Monoclinic Y2In2Ga3AlN8 from first principles

This crystal was modelled from In4Ga3AlN8 (Pm; itself made from GaN by substitution) by replacing 50% of the In by Y in an ordered pattern.

How was it computed?
Structure relaxed by PBE in the program VASP. Also run on that structure: the hybrid HSE06 (VASP). Relaxed separately: the machine-learned potential PET-MAD-S 1.6+D3(BJ).

Computing times, on virtual CPUs of a shared server
Method | k-points | One run
PBE (VASP) | 5×8×2 | 5.3 min on 2 CPUs
LAK (VASP) | 5×8×2 | 14 min on 2 CPUs
HSE06 (VASP) | 3×4×1 | 9.2 min on 6 CPUs
PET-MAD-S 1.6+D3(BJ) | n/a | under 1 s on 1 CPU
One run is the wall time to compute the 16-atom cell from scratch, at fixed geometry with those k-points, plus any analysis of its bands, orbitals and charges, which differs between methods.

What does the calculation predict?
Method | Band gap (eV) | Formation energy (eV/atom) | Volume per atom (Å³) | Bulk modulus (GPa)
PBE | 0.92 | −0.580 | 14.28 | n/a
HSE06 | 1.94 | n/a | n/a | n/a
PET-MAD-S 1.6+D3(BJ) | n/a | −0.829 | 13.78 | 148

In PBE the gap is nearly direct; the valence edge is mainly N p; the conduction edge is mainly N s and Ga s.

What is known of its stability?
At 0 K, PET-MAD-S 1.6+D3(BJ) finds no imaginary vibration in a supercell of 32 atoms. Its PBE energy of mixing from In4Ga3AlN8 and Y4Ga3AlN8 in the Pm structure is +18 meV/atom.

Where are the atoms?
The crystal is monoclinic, Pm (No. 6), with a = 5.970 Å, b = 3.439 Å, c = 11.132 Å, β = 90.2°. Its sites are N 1b (0.188, 1/2, 0.4437), 1a (0.353, 0, 0.1731), 1b (0.177, 1/2, 0.9585), 1a (0.336, 0, 0.6748), 1a (0.641, 0, 0.4229), 1b (0.805, 1/2, 0.1898), 1a (0.659, 0, 0.9593), 1b (0.844, 1/2, 0.6823); Al 1a (0.341, 0, 0.0057); Ga 1a (0.333, 0, 0.4975), 1a (0.653, 0, 0.2417), 1b (0.819, 1/2, 0.0125); Y 1b (0.171, 1/2, 0.2418), 1a (0.673, 0, 0.7555); In 1b (0.174, 1/2, 0.7523), 1b (0.832, 1/2, 0.4887).